Crystal record: Co2As (I4/mmm)

Co2As was derived from Mn2N (Pbcn) by replacing Mn by Co, then replacing N by As.

The geometry is from r2SCAN (our DFT code, 500 eV cutoff) under symmetry constraints. Values from the hybrid HSE06 (our DFT code) and PBEsol (our DFT code) follow a separate relaxation.

Computing times, on virtual CPUs of a shared AMD EPYC server
Method | k-points | One run
r2SCAN (our DFT code) | 6×5×6 | 71 s on 1 CPU
PBEsol (our DFT code) | 6×5×6 | 47 s on 1 CPU
r2SCAN-L (VASP) | 6×5×6 | not given
r2SCAN+rVV10 (our DFT code) | 6×5×6 | 59 s on 2 CPUs
HSEsol (our DFT code) | 6×5×6 | 90 s on 6 CPUs
HSE06 (our DFT code) | 6×5×6 | 72 s on 8 CPUs
PBEsol+DMFT (w2dynamics) | 12×12×12 | not given
One run is the wall time to compute the 12-atom cell from scratch, at fixed geometry with those k-points, plus any analysis of its bands, orbitals and charges, which differs between methods. DMFT's k-points and times are for primitive cells, which can have fewer atoms, and one run covers its bands and all the iterations of its loop.

The cell's proportions changed by 24% as it relaxed. To within 0.02 Å, the relaxed crystal has the higher symmetry Fm-3m. In a test of crystals so near a higher symmetry, about one in twenty had stopped over 1 meV per atom short of its minimum. The properties listed below are for a state with no moment on Co. HSE06 tends to make a metal's bands too wide and its moments too large, so a GGA is often nearer to measurement. The density of states is a broadened average over interpolated bands, and can be 20% or more from the value at the Fermi level itself.

data_Co2As
_symmetry_space_group_name_H-M 'I4/mmm'
_symmetry_Int_Tables_number 139
_cell_length_a 3.767
_cell_length_b 3.767
_cell_length_c 5.331
_cell_angle_alpha 90
_cell_angle_beta 90
_cell_angle_gamma 90
loop_
_atom_site_label
_atom_site_fract_x
_atom_site_fract_y
_atom_site_fract_z
As1 0 0 0
Co1 0 0.5 0.25

Formation energy (eV/atom): r2SCAN gives −0.007, HSE06 gives 0.192, PBEsol gives −0.172
Volume per atom (Å³): r2SCAN gives 12.60, HSE06 gives 12.31, PBEsol gives 12.48
Bulk modulus (GPa): r2SCAN gives 201, HSE06 gives 213, PBEsol gives 206
Density of states within 0.4 eV of E_F (states/eV per atom): r2SCAN gives 0.66, HSE06 gives 0.32, PBEsol gives 0.86

It has no band gap in r2SCAN, and the states at the Fermi level are mainly Co d. It has none in HSEsol or HSE06 either. With 8×7×8 k-points in place of 6×5×6, r2SCAN gives a density of states within 0.4 eV of E_F of 0.72 states/eV per atom. Dynamical mean-field theory (PBEsol+DMFT in w2dynamics; U = 8.1 eV and J = 0.88 eV on Co d; a static U of 2 eV on As p) describes the paramagnet at 600 K. Such results depend on U and J, and some true Mott insulators stay metals. The paramagnet is a Fermi liquid. It has a mass enhancement of 1.5 and no large unscreened d moment.

At 0 K, PBEsol finds no imaginary vibration at the zone centre.